Relaxed structures: HfZrC2

In HfZrC2, every C atom was replaced by B or N. Each began in the structure of HfZrC2, and the atoms and the lattice relaxed within its symmetry.

HfZrC2 (P4/mmm), relaxed in optB88-vdW (SIESTA):
{"group": "P4/mmm", "cell": {"a": 3.314, "c": 4.685}, "sites": [["C", "1b", 0, 0, 0.5], ["C", "1c", 0.5, 0.5, 0], ["Hf", "1d", 0.5, 0.5, 0.5], ["Zr", "1a", 0, 0, 0]]}

HfZrB2 (P4/mmm), relaxed in optB88-vdW (SIESTA):
{"group": "P4/mmm", "cell": {"a": 3.448, "c": 4.875}, "sites": [["B", "1b", 0, 0, 0.5], ["B", "1c", 0.5, 0.5, 0], ["Hf", "1d", 0.5, 0.5, 0.5], ["Zr", "1a", 0, 0, 0]]}

HfZrN2 (P4/mmm), held on the lattice of HfZrC2, relaxed in PBEsol (our DFT code):
{"group": "P4/mmm", "cell": {"a": 3.28, "c": 4.637}, "sites": [["Hf", "1d", 0.5, 0.5, 0.5], ["N", "1b", 0, 0, 0.5], ["N", "1c", 0.5, 0.5, 0], ["Zr", "1a", 0, 0, 0]]}

HfZrN2 (P4/mmm), held on the lattice of HfZrC2, relaxed in optB88-vdW (SIESTA):
{"group": "P4/mmm", "cell": {"a": 3.314, "c": 4.685}, "sites": [["Hf", "1d", 0.5, 0.5, 0.5], ["N", "1b", 0, 0, 0.5], ["N", "1c", 0.5, 0.5, 0], ["Zr", "1a", 0, 0, 0]]}
